Relaxed structures from a DFT study of interstitial Ru in GeTe (R3m)

They can include metastable forms and reference structures, such as a clean host or a free molecule. Learned potentials proposed many of the starting structures, and made any amorphous part.

A periodic cell (Ge25RuTe25, charge -1, atomic moments summing to 0.8 μB), relaxed in r2SCAN+rVV10:
51
Lattice="0 0 -10.8076 10.4285 6.0209 -3.6025 0 -12.0418 -3.6025" pbc="T T T"
Ge 2.064 -8.466 -14.406
Ge 8.309 -4.839 -14.444
Ge 6.314 -1.184 -14.332
Te 4.211 -2.403 -12.983
Te 0 -9.63 -12.892
Te 6.273 -6.051 -12.908
Te 2.108 -6.043 -12.877
Te 8.403 -2.418 -12.927
Te 6.296 1.237 -12.919
Te 8.391 4.805 -12.897
Ge 1.977 -10.811 -10.92
Ge 0.067 -7.224 -10.918
Ge 6.275 -3.67 -10.926
Ge 10.411 -3.628 -10.863
Ge 4.146 0.011 -10.925
Ge 8.364 -0.006 -10.873
Ge 6.244 3.575 -10.858
Ge 10.413 3.572 -10.857
Ge 4.164 -7.222 -10.841
Ge 2.089 -3.629 -10.844
Te 6.264 -1.22 -9.416
Te 2.121 -8.404 -9.293
Te 0.054 -4.806 -9.337
Te 4.223 -4.819 -9.347
Te 8.345 -4.831 -9.343
Te 2.126 -1.186 -9.34
Te 4.175 2.383 -9.339
Te 8.378 2.386 -9.327
Ge 6.244 -6.156 -7.319
Ge 2.061 -6.04 -7.251
Ge 4.296 -2.358 -7.174
Ge 8.244 -2.33 -7.173
Ge 6.297 1.061 -7.168
Ge 8.323 4.789 -7.199
Ru 6.259 -1.203 -5.902
Te 2.083 -10.837 -5.705
Te 0.017 -7.213 -5.722
Te 4.19 -7.214 -5.723
Te 2.114 -3.611 -5.679
Te 0.028 -0.014 -5.729
Te 8.578 0.11 -5.68
Te 6.279 3.583 -5.686
Te 6.257 -3.855 -5.591
Te 3.965 0.101 -5.581
Ge 0.17 -4.732 -3.774
Ge 4.205 -4.835 -3.698
Ge 2.107 -1.194 -3.7
Ge 8.396 2.436 -3.716
Ge 4.154 2.365 -3.634
Te 0.004 -2.405 -2.065
Ge 0.016 -0.04 -0.028

A periodic cell (Ge25RuTe25, charge +1, atomic moments summing to 0.7 μB), relaxed in r2SCAN+rVV10:
51
Lattice="0 0 -10.8076 10.4285 6.0209 -3.6025 0 -12.0418 -3.6025" pbc="T T T"
Ge 8.303 -4.894 -14.511
Te 4.129 -2.458 -13.226
Te 0.029 -9.652 -12.871
Te 2.078 -6.031 -12.862
Te 6.28 -6.003 -12.907
Te 10.421 -6.013 -12.884
Te 8.329 -2.423 -12.87
Te 6.258 1.186 -12.877
Te 8.387 4.786 -12.894
Te 4.192 -9.594 -12.848
Ge 6.458 -3.735 -11.157
Ge 0.029 -7.28 -10.935
Ge 4.125 -7.317 -10.876
Ge 2.029 -3.688 -10.938
Ge 4.251 -0.073 -10.922
Ge 8.325 -0.092 -10.923
Ge 6.184 3.471 -10.878
Ge 10.388 3.52 -10.855
Ge 10.389 -3.711 -10.845
Ru 4.353 -2.617 -10.651
Te 2.112 -8.455 -9.34
Te 0.064 -4.838 -9.265
Te 8.345 -4.848 -9.325
Te 6.312 -1.215 -9.254
Te 10.427 -1.212 -9.26
Te 8.356 2.367 -9.303
Te 2.135 -1.274 -9.242
Te 4.153 -4.87 -9.089
Ge 4.075 -2.566 -7.26
Ge 10.346 1.095 -7.304
Ge 2.028 -6.066 -7.236
Ge 6.204 -6.117 -7.242
Ge 8.306 -2.51 -7.233
Ge 2.035 1.131 -7.207
Ge 6.155 1.135 -7.211
Ge 8.266 4.701 -7.25
Te 4.173 -7.291 -5.7
Te 2.056 -3.665 -5.653
Te 8.345 -0.022 -5.687
Te 6.284 3.584 -5.665
Te 6.284 -3.654 -5.647
Te 4.167 -0.01 -5.64
Ge 6.264 -1.265 -3.762
Ge 2.023 -8.514 -3.651
Ge 4.125 -4.974 -3.714
Ge 1.946 -1.218 -3.718
Ge 4.123 2.31 -3.663
Ge 8.296 2.33 -3.656
Ge 10.411 5.879 -3.653
Te 0.024 -2.416 -2.051
Te 2.116 1.168 -2.081

A periodic cell (Ge25RuTe25, charge +1, atomic moments summing to 0.8 μB), relaxed in r2SCAN+rVV10:
51
Lattice="0 0 -10.8076 10.4285 6.0209 -3.6025 0 -12.0418 -3.6025" pbc="T T T"
Ge 8.271 -4.83 -14.457
Ge 6.205 -8.421 -14.406
Te 0.027 -9.627 -12.927
Te 2.108 -6.026 -12.934
Te 6.333 -6.016 -12.869
Te 4.244 -2.364 -12.904
Te 8.399 -2.393 -12.909
Te 6.304 1.239 -12.924
Te 8.417 4.83 -12.923
Ge 0.053 -7.279 -10.952
Ge 2.114 -3.586 -11.014
Ge 6.286 -3.524 -10.96
Ge 4.267 -0.025 -10.98
Ge 4.128 -7.256 -10.925
Ge 8.291 -7.224 -10.859
Ge 8.349 0.013 -10.905
Ge 10.406 -3.604 -10.787
Ge 10.295 3.634 -10.839
Te 0.042 -4.798 -9.492
Te 2.136 -8.418 -9.353
Te 4.202 -4.756 -9.374
Te 2.15 -1.184 -9.41
Te 6.347 -1.157 -9.386
Te 6.272 -8.412 -9.333
Te 8.384 -4.785 -9.312
Te 4.215 2.433 -9.3
Te 8.384 2.43 -9.304
Ru 1.935 -3.602 -7.881
Ge 4.153 -2.398 -7.412
Ge 1.987 -6.079 -7.254
Ge 10.39 -6.028 -7.31
Ge 2.072 1.16 -7.273
Ge 10.381 1.209 -7.292
Ge 4.119 -9.659 -7.249
Ge 6.179 -6.001 -7.246
Ge 8.301 -2.431 -7.209
Ge 6.205 1.183 -7.196
Te 2.134 -10.771 -5.662
Te 0.015 -7.195 -5.677
Te 4.165 -7.154 -5.724
Te 6.242 -3.626 -5.701
Te 0.064 -0.041 -5.74
Te 4.162 -0.008 -5.702
Te 8.306 -0.023 -5.63
Te 2.107 -3.616 -5.27
Ge 2.057 -8.461 -3.653
Ge 6.315 -1.158 -3.697
Ge 8.329 2.47 -3.735
Ge 4.192 -4.848 -3.646
Ge 2.064 -1.175 -3.645
Te 0.006 -2.374 -2.129

A periodic cell (Ge50RuTe50, charge -2), relaxed in r2SCAN+rVV10:
101
Lattice="10.4285 -6.0209 -7.205 0 12.0418 -7.205 10.4285 6.0209 7.205" pbc="T T T"
Ge 10.435 3.605 -10.874
Ge 8.336 7.242 -10.885
Ge 12.497 7.223 -10.866
Te 16.377 9.472 -9.464
Te 10.435 -1.179 -9.404
Te 8.339 2.418 -9.39
Te 12.52 2.415 -9.385
Te 6.257 6.022 -9.402
Te 10.433 6.031 -9.387
Te 14.584 5.987 -9.414
Te 4.19 9.637 -9.417
Te 8.343 9.65 -9.4
Te 12.476 9.649 -9.415
Ru 18.451 10.518 -8.335
Ge 10.426 1.237 -7.273
Ge 8.346 4.818 -7.258
Ge 6.263 8.418 -7.272
Ge 14.576 8.409 -7.274
Ge 8.325 -2.37 -7.208
Ge 12.486 4.813 -7.241
Ge 10.42 8.417 -7.241
Ge 20.803 12.023 -7.179
Te 10.43 -3.542 -5.754
Te 8.347 0.047 -5.783
Te 12.506 0.049 -5.807
Te 6.273 3.626 -5.787
Te 10.412 3.615 -5.775
Te 14.6 3.622 -5.777
Te 4.202 7.216 -5.781
Te 8.33 7.225 -5.781
Te 16.654 7.246 -5.808
Te 2.115 10.816 -5.767
Te 6.267 10.813 -5.814
Te 10.434 10.841 -5.79
Te 14.623 10.794 -5.815
Te 12.444 7.19 -5.746
Te 18.836 10.905 -5.613
Ge 6.279 -1.28 -3.731
Ge 10.401 -1.202 -3.67
Ge 14.515 -1.139 -3.737
Ge 16.694 2.4 -3.663
Ge 10.463 6.041 -3.651
Ge 14.627 6.032 -3.665
Ge 18.773 6.03 -3.658
Ge 2.029 6.076 -3.712
Ge 4.149 9.618 -3.673
Ge 8.348 9.628 -3.676
Ge 12.531 9.64 -3.676
Ge 16.668 9.626 -3.674
Ge 6.237 13.161 -3.733
Ge 14.608 13.247 -3.664
Ge 10.427 13.254 -3.659
Ge 4.198 2.439 -3.612
Ge 8.332 2.423 -3.591
Ge 12.532 2.421 -3.631
Ge 6.248 6.022 -3.615
Te 2.116 1.237 -2.182
Te 10.446 1.23 -2.164
Te 14.619 1.205 -2.166
Te 18.824 1.259 -2.215
Te 4.168 4.844 -2.159
Te 12.534 4.84 -2.176
Te 16.695 4.821 -2.19
Te 6.276 8.442 -2.185
Te 10.44 8.445 -2.195
Te 14.604 8.437 -2.183
Te 8.331 12.046 -2.192
Te 12.516 12.047 -2.194
Te 10.533 15.666 -2.196
Te 6.262 1.23 -2.145
Te 8.349 4.837 -2.15
Ge 8.288 14.352 -0.225
Ge 16.737 -0.1 -0.126
Ge 4.172 -0.005 -0.058
Ge 8.344 0.007 -0.075
Ge 6.237 3.592 -0.115
Ge 10.425 3.611 -0.051
Ge 4.197 7.236 -0.067
Ge 12.493 7.231 -0.074
Ge 12.536 -0.001 -0.044
Ge 2.079 3.646 -0.043
Ge 14.64 3.639 -0.002
Ge 8.333 7.231 -0.037
Ge 16.687 7.244 -0.042
Ge 6.251 10.846 -0.032
Ge 14.613 10.838 -0.046
Ge 10.456 10.868 -0.016
Ge 12.516 14.428 -0.028
Te 4.162 2.412 1.403
Te 8.332 2.399 1.397
Te 12.532 2.418 1.418
Te 6.242 6.028 1.415
Te 10.456 6.047 1.408
Te 14.588 6.065 1.43
Te 12.529 9.634 1.428
Te 8.357 9.659 1.425
Te 16.706 2.499 1.505
Te 10.477 13.248 1.472
Ge 12.573 4.877 3.517
Ge 10.478 8.467 3.523
Ge 8.344 4.802 3.592

A periodic cell (Ge25RuTe25, charge +4), relaxed in HSE06:
51
Lattice="0 0 -10.8076 10.4285 6.0209 -3.6025 0 -12.0418 -3.6025" pbc="T T T"
Te 10.378 -3.64 -16.605
Ge 8.325 -4.818 -14.436
Ge 6.279 -1.201 -14.417
Ge 10.409 -1.214 -14.413
Ge 8.403 2.34 -14.389
Te 2.088 -6.059 -12.973
Te 6.199 -6.041 -12.97
Te 4.201 -2.399 -12.975
Te 6.325 1.283 -13.021
Te 8.357 -2.383 -12.925
Te 8.173 4.714 -12.551
Ge 4.174 -7.133 -10.909
Ge 2.049 -3.628 -10.932
Ge 6.181 -3.622 -10.908
Ge 8.328 -0.061 -10.872
Ge 4.136 -0.01 -10.823
Ge 6.147 3.544 -10.803
Ge 10.424 3.589 -10.834
Te 8.318 -4.909 -9.485
Te 0.03 -4.79 -9.362
Te 4.205 -4.789 -9.365
Te 2.04 -1.242 -9.401
Te 6.23 -1.188 -9.37
Te 8.3 2.362 -9.368
Te 2.087 -8.434 -9.341
Te 4.079 2.351 -9.242
Ge 8.495 4.898 -7.64
Ge 0.043 -9.629 -7.308
Ge 8.316 -2.442 -7.33
Ge 10.387 1.134 -7.306
Ge 6.345 1.152 -7.309
Ge 2.2 1.264 -7.291
Ge 2.104 -6.012 -7.213
Ge 6.232 -5.944 -7.183
Ge 4.157 -2.429 -7.209
Te 10.34 3.629 -5.882
Te 0.027 -7.21 -5.77
Te 4.277 -7.213 -5.816
Te 6.3 -3.608 -5.76
Te 8.388 0.006 -5.764
Te 2.119 -3.619 -5.72
Te 0.013 0.003 -5.742
Te 4.173 -0.003 -5.74
Te 6.293 3.627 -5.748
Ru 8.406 4.849 -4.348
Ge 4.448 2.563 -3.891
Ge 4.116 -4.808 -3.667
Ge 2.117 -1.176 -3.706
Ge 2.064 -8.464 -3.617
Te 1.771 1.019 -1.968
Ge 0.07 0.036 -0.047

A periodic cell (Ge25RuTe25, charge +3, net moment 1 μB), relaxed in HSE06:
51
Lattice="0 0 -10.8076 10.4285 6.0209 -3.6025 0 -12.0418 -3.6025" pbc="T T T"
Te 10.365 -3.642 -16.593
Ge 8.296 -4.816 -14.419
Ge 6.294 -1.207 -14.421
Ge 10.415 -1.222 -14.416
Ge 8.403 2.353 -14.382
Te 2.075 -6.06 -12.965
Te 6.191 -6.035 -12.955
Te 4.189 -2.397 -12.983
Te 6.312 1.268 -13
Te 8.358 -2.384 -12.913
Te 8.272 4.765 -12.558
Ge 4.152 -7.161 -10.894
Ge 2.047 -3.644 -10.918
Ge 6.153 -3.626 -10.924
Ge 8.321 -0.059 -10.864
Ge 6.215 3.583 -10.864
Ge 4.124 -0.011 -10.809
Ge 10.412 3.563 -10.816
Te 8.318 -4.882 -9.515
Te 2.085 -8.437 -9.353
Te 4.191 -4.8 -9.361
Te 2.028 -1.252 -9.39
Te 6.22 -1.203 -9.362
Te 8.3 2.35 -9.351
Te 0.035 -4.814 -9.344
Te 4.107 2.364 -9.269
Ru 8.43 -7.164 -8.008
Ge 8.512 4.91 -7.647
Ge 0.048 -9.656 -7.299
Ge 8.302 -2.432 -7.321
Ge 6.308 1.144 -7.295
Ge 10.368 1.113 -7.319
Ge 2.224 1.278 -7.327
Ge 2.104 -5.995 -7.218
Ge 6.246 -5.939 -7.172
Ge 4.151 -2.418 -7.212
Te 10.358 3.622 -5.903
Te 0.024 -7.225 -5.776
Te 4.271 -7.213 -5.803
Te 0.015 0.004 -5.755
Te 8.369 -0.009 -5.764
Te 2.119 -3.621 -5.708
Te 6.281 -3.592 -5.745
Te 4.167 -0.008 -5.748
Te 6.272 3.614 -5.739
Ge 4.459 2.566 -3.879
Ge 4.116 -4.814 -3.659
Ge 2.094 -1.163 -3.695
Ge 2.058 -8.473 -3.603
Te 1.805 1.036 -1.984
Ge 0.082 0.048 -0.053

A periodic cell (Ge25RuTe25, charge +2), relaxed in HSE06:
51
Lattice="0 0 -10.8076 10.4285 6.0209 -3.6025 0 -12.0418 -3.6025" pbc="T T T"
Ge 10.371 -1.237 -14.458
Ge 8.32 -4.805 -14.45
Ge 6.259 -1.229 -14.403
Te 2.078 -5.963 -12.986
Te 6.248 -6.003 -12.974
Te 6.272 1.214 -12.981
Te 10.321 1.389 -13.038
Te 0.034 -9.507 -12.854
Te 4.23 -2.401 -12.95
Te 8.397 -2.38 -12.913
Te 8.537 4.926 -12.757
Ge 4.055 -7.148 -10.973
Ge 6.287 -3.724 -10.861
Ge 1.962 -3.531 -10.901
Ge 8.327 -0.053 -10.877
Ge 4.166 -0.068 -10.82
Ge 6.199 3.572 -10.825
Ge 0.024 0.008 -10.725
Te 6.306 -1.249 -9.383
Te 4.169 2.402 -9.352
Te 8.358 2.383 -9.372
Te 2.09 -8.39 -9.337
Te 4.305 -4.871 -9.312
Te 8.453 -4.821 -9.283
Te 2.216 -1.246 -9.252
Ge 6.27 1.056 -7.369
Ge 0.126 -9.64 -7.331
Ge 6.1 -6.112 -7.306
Ge 8.354 -2.563 -7.298
Ge 4.117 -2.449 -7.252
Ge 10.351 1.277 -7.26
Ge 8.27 4.768 -7.345
Ge 2.07 -6.016 -7.198
Ge 0.001 -2.44 -7.243
Ge 2.08 1.195 -7.211
Te 6.135 3.537 -6.042
Te 4.192 -7.225 -5.776
Te 6.366 -3.805 -5.834
Te 0.039 -7.187 -5.743
Te 2.14 -3.587 -5.707
Te 0.066 0.035 -5.69
Te 4.21 -0.024 -5.733
Te 8.366 0.135 -5.709
Ru 8.074 4.656 -4.647
Ge 4.123 -4.812 -3.673
Ge 2.148 -1.1 -3.728
Ge 8.19 2.311 -3.702
Ge 4.163 2.398 -3.737
Ge 2.03 -8.408 -3.615
Te 2.184 1.257 -2.2
Te 0.057 -2.32 -2.076

A periodic cell (Ge25RuTe25, charge +1, net moment 1 μB), relaxed in HSE06:
51
Lattice="0 0 -10.8076 10.4285 6.0209 -3.6025 0 -12.0418 -3.6025" pbc="T T T"
Ge 10.394 -6.029 -17.993
Te 8.413 -7.1 -16.341
Ge 10.389 -1.248 -14.475
Ge 8.31 -4.793 -14.441
Te 2.092 -5.992 -12.961
Te 6.248 -5.99 -12.958
Te 4.225 -2.377 -12.956
Te 6.32 1.275 -13.007
Te 10.386 1.336 -13.029
Te 4.168 -9.612 -12.938
Te 0 -9.528 -12.889
Te 8.377 -2.37 -12.926
Ge 4.078 -7.157 -10.938
Ge 6.212 -3.688 -10.899
Ge 2.07 -3.616 -10.899
Ge 8.315 -0.037 -10.879
Ge 6.218 3.558 -10.868
Ge 4.127 -0.036 -10.836
Ge 10.415 3.577 -10.838
Te 6.118 -8.48 -9.471
Te 6.271 -1.206 -9.389
Te 8.356 2.383 -9.358
Te 0.047 -12.009 -9.318
Te 2.083 -8.379 -9.338
Te 4.209 -4.793 -9.345
Te 8.388 -4.831 -9.321
Te 2.123 -1.2 -9.306
Ge 0.044 -9.698 -7.288
Ge 4.155 -9.635 -7.297
Ge 4.134 -2.426 -7.256
Ge 6.246 1.137 -7.337
Ge 2.076 1.183 -7.261
Ge 10.409 1.2 -7.315
Ge 8.347 4.712 -7.289
Ge 2.091 -6.054 -7.225
Ge 6.241 -6.101 -7.203
Ge 8.315 -2.501 -7.244
Te 2.119 -10.808 -5.755
Te 0.031 -7.201 -5.765
Te 4.188 0.027 -5.756
Te 4.189 -7.223 -5.718
Te 2.125 -3.571 -5.724
Te 6.296 -3.591 -5.713
Te 8.382 0.137 -5.717
Ru 8.287 4.538 -4.687
Ge 2.123 -1.129 -3.754
Ge 4.154 -4.844 -3.654
Ge 6.264 -1.275 -3.657
Ge 8.298 2.282 -3.707
Ge 2.052 -8.446 -3.65
Te 0.145 -2.413 -2.19

A periodic cell (Ge25RuTe25), relaxed in HSE06:
51
Lattice="0 0 -10.8076 10.4285 6.0209 -3.6025 0 -12.0418 -3.6025" pbc="T T T"
Te 8.378 -7.087 -16.354
Ge 10.39 -1.265 -14.501
Ge 8.292 -4.795 -14.448
Te 4.218 -2.362 -12.953
Te 6.338 1.324 -12.994
Te 10.413 1.339 -13.026
Te 4.175 -9.602 -12.928
Te 0.008 -9.509 -12.864
Te 2.093 -5.972 -12.94
Te 6.241 -5.977 -12.95
Te 8.372 -2.372 -12.933
Ge 4.083 -7.165 -10.921
Ge 6.207 -3.686 -10.91
Ge 2.1 -3.626 -10.917
Ge 8.316 -0.046 -10.894
Ge 6.212 3.547 -10.89
Ge 4.124 -0.033 -10.839
Ge 10.41 3.572 -10.846
Te 6.086 -8.469 -9.423
Te 6.281 -1.197 -9.391
Te 8.359 2.383 -9.353
Te 0.038 -12.006 -9.319
Te 2.079 -8.365 -9.323
Te 4.198 -4.772 -9.344
Te 8.377 -4.828 -9.303
Te 2.122 -1.169 -9.299
Ge 0.032 -9.708 -7.28
Ge 4.138 -9.636 -7.279
Ge 6.336 -6.153 -7.255
Ge 4.127 -2.409 -7.269
Ge 2.058 1.167 -7.28
Ge 6.227 1.152 -7.328
Ge 10.416 1.184 -7.321
Ge 8.353 4.659 -7.281
Ge 2.109 -6.073 -7.235
Ge 8.306 -2.492 -7.201
Te 0.034 -7.204 -5.768
Te 4.187 0.04 -5.758
Te 2.104 -10.792 -5.708
Te 4.189 -7.227 -5.714
Te 2.122 -3.55 -5.725
Te 8.383 0.147 -5.708
Te 6.282 -3.497 -5.644
Ru 8.343 4.484 -4.749
Ge 2.059 -8.46 -3.66
Ge 6.254 -1.302 -3.705
Ge 2.112 -1.132 -3.749
Ge 8.334 2.276 -3.712
Ge 4.152 -4.856 -3.649
Ge 10.315 5.952 -3.613
Te 0.186 -2.435 -2.214

A periodic cell (Ge25RuTe25, charge -1, net moment 1 μB), relaxed in HSE06:
51
Lattice="0 0 -10.8076 10.4285 6.0209 -3.6025 0 -12.0418 -3.6025" pbc="T T T"
Te 8.4 -7.128 -16.35
Ge 10.406 -1.256 -14.491
Ge 8.292 -4.804 -14.448
Te 2.092 -5.968 -12.951
Te 6.245 -5.984 -12.957
Te 4.213 -2.372 -12.971
Te 4.179 -9.617 -12.942
Te 0.027 -9.531 -12.875
Te 8.376 -2.372 -12.945
Te 6.29 1.295 -12.935
Ge 4.085 -7.184 -10.914
Ge 6.226 -3.668 -10.91
Ge 2.101 -3.645 -10.879
Ge 4.134 -0.027 -10.858
Ge 8.31 -0.03 -10.887
Ge 6.183 3.543 -10.931
Ge 10.422 3.56 -10.844
Te 6.047 -8.514 -9.418
Te 0.054 -4.736 -9.351
Te 6.285 -1.208 -9.379
Te 8.358 2.387 -9.356
Te 0.046 -12.008 -9.326
Te 2.092 -8.385 -9.336
Te 4.232 -4.799 -9.341
Te 8.378 -4.755 -9.317
Te 2.134 -1.183 -9.303
Ge 0.022 -9.681 -7.274
Ge 2.076 -6.06 -7.279
Ge 6.366 -6.133 -7.287
Ge 4.133 -2.401 -7.268
Ge 6.236 1.145 -7.316
Ge 2.046 1.165 -7.296
Ge 10.398 1.201 -7.305
Ge 8.328 4.719 -7.281
Ge 4.127 -9.646 -7.23
Ge 8.313 -2.42 -7.21
Te 0.039 -7.207 -5.773
Te 4.194 0.025 -5.758
Te 2.089 -10.811 -5.677
Te 4.209 -7.226 -5.735
Te 2.129 -3.573 -5.732
Te 8.377 0.108 -5.718
Te 6.31 -3.484 -5.648
Ru 8.267 4.545 -4.808
Ge 2.062 -8.461 -3.665
Ge 4.154 -4.858 -3.658
Ge 6.244 -1.295 -3.735
Ge 2.102 -1.148 -3.723
Ge 8.319 2.344 -3.685
Ge 10.311 5.949 -3.612
Te 0.177 -2.43 -2.178

A periodic cell (Ge25RuTe25, charge -2), relaxed in HSE06:
51
Lattice="0 0 -10.8076 10.4285 6.0209 -3.6025 0 -12.0418 -3.6025" pbc="T T T"
Ge 10.424 -1.266 -14.465
Ge 8.29 -4.813 -14.441
Te 2.079 -5.98 -12.956
Te 4.212 -2.382 -12.985
Te 0.047 -9.567 -12.883
Te 6.262 -6.006 -12.939
Te 8.388 -2.384 -12.928
Te 6.285 1.286 -12.914
Te 8.43 4.861 -12.774
Ge 6.116 3.526 -11.018
Ge 4.096 -7.212 -10.899
Ge 6.253 -3.674 -10.911
Ge 4.145 -0.001 -10.884
Ge 8.284 -0.02 -10.87
Ge 2.113 -3.676 -10.823
Ge 10.409 3.556 -10.837
Te 6.294 -1.239 -9.354
Te 2.102 -8.415 -9.333
Te 4.277 -4.83 -9.327
Te 8.407 -4.688 -9.324
Te 2.171 -1.205 -9.281
Te 4.178 2.408 -9.349
Te 8.363 2.398 -9.335
Te 0.166 -4.824 -9.234
Ge 2.009 -6.021 -7.367
Ge 8.316 4.796 -7.361
Ge 0.04 -9.649 -7.283
Ge 6.36 -6.088 -7.348
Ge 4.12 -2.392 -7.261
Ge 6.235 1.126 -7.297
Ge 2.021 1.162 -7.331
Ge 10.379 1.224 -7.309
Ge 8.306 -2.362 -7.22
Te 0.046 -7.211 -5.779
Te 5.984 3.451 -5.775
Te 4.261 -7.249 -5.708
Te 2.134 -3.592 -5.722
Te 0.056 0.027 -5.728
Te 4.194 -0.002 -5.732
Te 8.388 0.09 -5.725
Te 6.337 -3.472 -5.631
Ru 8.119 4.681 -4.955
Ge 6.223 -1.277 -3.765
Ge 2.076 -8.461 -3.679
Ge 4.128 -4.866 -3.666
Ge 2.097 -1.169 -3.68
Ge 8.34 2.523 -3.746
Ge 4.128 2.377 -3.563
Ge 10.313 5.949 -3.617
Te 0.148 -2.424 -2.119
Te 2.085 1.2 -2.016

A periodic cell (Ge25RuTe25, charge +2, net moment 2 μB), relaxed in HSE06:
51
Lattice="0 0 -10.8076 10.4285 6.0209 -3.6025 0 -12.0418 -3.6025" pbc="T T T"
Te 10.387 -3.643 -16.628
Ge 8.3 -4.818 -14.424
Ge 10.414 -1.209 -14.435
Ge 8.382 2.372 -14.349
Te 2.088 -6.071 -12.971
Te 6.21 -6.031 -12.957
Te 4.166 -2.401 -12.971
Te 6.275 1.227 -12.965
Te 8.341 -2.384 -12.941
Te 8.24 4.753 -12.619
Ge 4.138 -7.184 -10.86
Ge 2.076 -3.642 -10.913
Ge 6.149 -3.599 -10.924
Ge 10.424 -3.641 -10.893
Ge 4.157 0.002 -10.858
Ge 8.326 -0.036 -10.863
Ge 6.2 3.573 -10.847
Ge 10.41 3.568 -10.821
Te 8.303 -4.795 -9.496
Te 2.093 -8.433 -9.36
Te 4.175 -4.796 -9.354
Te 2.041 -1.232 -9.424
Te 6.221 -1.186 -9.368
Te 8.315 2.366 -9.355
Te 0.038 -4.828 -9.343
Te 4.114 2.371 -9.289
Ge 8.528 4.917 -7.539
Ge 8.318 -2.411 -7.309
Ge 6.281 1.147 -7.258
Ge 10.393 1.095 -7.321
Ge 2.202 1.266 -7.318
Ge 2.089 -6.03 -7.236
Ge 4.165 -2.428 -7.231
Ge 6.249 -5.975 -7.143
Te 0.006 -7.241 -5.767
Te 4.205 -7.23 -5.76
Te 4.175 0 -5.758
Te 8.367 -0.015 -5.75
Te 2.108 -3.632 -5.738
Te 6.269 -3.58 -5.741
Te 0.013 0.002 -5.743
Te 6.274 3.619 -5.708
Ru 8.516 4.913 -4.443
Ge 4.46 2.567 -3.855
Ge 2.084 -8.452 -3.653
Ge 4.136 -4.819 -3.657
Ge 2.066 -1.203 -3.689
Ge 6.256 -1.205 -3.634
Te 0.005 -2.46 -2.291
Te 1.799 1.032 -1.994
Ge 0.115 0.063 -0.095

A periodic cell (Ge25RuTe25, charge +1, net moment 3 μB), relaxed in HSE06:
51
Lattice="0 0 -10.8076 10.4285 6.0209 -3.6025 0 -12.0418 -3.6025" pbc="T T T"
Te 10.422 -3.59 -16.563
Ge 8.304 -4.803 -14.444
Ge 10.391 -1.218 -14.448
Te 2.099 -6.021 -12.974
Te 6.252 -6.009 -12.969
Te 4.193 -2.393 -12.976
Te 6.274 1.24 -12.97
Te 8.368 -2.359 -12.923
Te 8.366 4.828 -12.614
Ge 4.122 -7.205 -10.902
Ge 2.065 -3.633 -10.897
Ge 6.199 -3.628 -10.918
Ge 8.325 -0.036 -10.869
Ge 6.21 3.58 -10.879
Ge 0 -0.006 -10.763
Ge 4.143 -0.012 -10.846
Ge 10.424 3.564 -10.841
Te 2.095 -8.418 -9.364
Te 0.029 -4.782 -9.359
Te 8.359 -4.77 -9.447
Te 2.106 -1.227 -9.36
Te 6.267 -1.198 -9.371
Te 8.353 2.391 -9.367
Te 4.221 -4.819 -9.345
Te 4.153 2.392 -9.31
Ge 8.386 4.837 -7.412
Ge 0.039 -9.665 -7.313
Ge 8.318 -2.425 -7.294
Ge 6.255 1.144 -7.299
Ge 2.111 1.214 -7.281
Ge 10.391 1.153 -7.316
Ge 2.07 -6.028 -7.242
Ge 6.207 -6.015 -7.225
Ge 4.144 -2.442 -7.243
Te 0.028 -7.22 -5.77
Te 4.212 -7.234 -5.766
Te 6.306 -3.612 -5.755
Te 4.191 -0.003 -5.761
Te 6.209 3.579 -5.82
Te 2.145 -3.621 -5.717
Te 0.041 0.02 -5.739
Te 8.371 0.039 -5.743
Ru 8.316 4.79 -4.508
Ge 4.137 -4.824 -3.664
Ge 2.085 -1.16 -3.713
Ge 4.172 2.403 -3.688
Ge 2.066 -8.458 -3.64
Ge 6.249 -1.223 -3.639
Ge 8.33 2.351 -3.628
Te 0.054 -2.425 -2.247
Te 2.063 1.186 -2.117

A periodic cell (Ge25RuTe25, charge +4), relaxed in DD-RSH-CAM:
51
Lattice="0 0 -10.8076 10.4285 6.0209 -3.6025 0 -12.0418 -3.6025" pbc="T T T"
Te 10.383 -3.629 -16.581
Ge 8.327 -4.813 -14.459
Ge 10.413 -1.208 -14.422
Ge 8.395 2.32 -14.426
Te 2.088 -6.062 -12.959
Te 6.201 -6.042 -12.955
Te 4.2 -2.402 -12.958
Te 6.315 1.272 -12.995
Te 8.361 -2.383 -12.911
Te 8.182 4.718 -12.543
Ge 4.178 -7.137 -10.936
Ge 2.026 -3.626 -10.937
Ge 6.202 -3.627 -10.916
Ge 8.325 -0.057 -10.887
Ge 10.427 3.587 -10.857
Ge 4.137 -0.012 -10.843
Ge 6.151 3.545 -10.829
Te 8.342 -4.906 -9.461
Te 4.199 -4.785 -9.364
Te 2.048 -1.242 -9.377
Te 6.231 -1.188 -9.356
Te 8.302 2.365 -9.352
Te 2.09 -8.435 -9.319
Te 0.021 -4.793 -9.341
Te 4.079 2.354 -9.236
Ge 8.487 4.892 -7.631
Ge 0.052 -9.618 -7.342
Ge 8.309 -2.465 -7.335
Ge 6.345 1.16 -7.335
Ge 10.396 1.155 -7.314
Ge 2.195 1.263 -7.303
Ge 2.103 -6.016 -7.224
Ge 6.213 -5.937 -7.218
Ge 4.165 -2.431 -7.219
Te 10.356 3.649 -5.858
Te 0.022 -7.208 -5.756
Te 4.264 -7.218 -5.792
Te 8.393 -0.005 -5.764
Te 2.117 -3.613 -5.709
Te 6.293 -3.611 -5.739
Te 0.02 0.005 -5.734
Te 4.172 -0.001 -5.72
Te 6.288 3.628 -5.75
Ru 8.398 4.844 -4.319
Ge 4.422 2.546 -3.883
Ge 4.113 -4.812 -3.682
Ge 2.133 -1.176 -3.742
Ge 2.06 -8.462 -3.638
Ge 6.275 -1.198 -3.622
Te 1.787 1.026 -1.972
Ge 0.064 0.035 -0.034
